Relaxed structures: HfZr3Mo2N6

In HfZr3Mo2N6, every Mo atom was replaced by V, Cr, Ru or W. Each began in the structure of HfZr3Mo2N6, and the atoms and the lattice relaxed within its symmetry.

HfZr3Cr2N6 (P-3m1), held on the lattice of HfZr3Mo2N6, relaxed in PBEsol (Quantum ESPRESSO) (doubtful):
{"group": "P-3m1", "cell": {"a": 3.007, "c": 17.235}, "sites": [["Cr", "2c", 0, 0, 0.3376], ["Hf", "1a", 0, 0, 0], ["N", "2d", "1/3", "2/3", 0.2654], ["N", "2d", "1/3", "2/3", 0.591], ["N", "2d", "1/3", "2/3", 0.9168], ["Zr", "1b", 0, 0, 0.5], ["Zr", "2c", 0, 0, 0.1754]]}
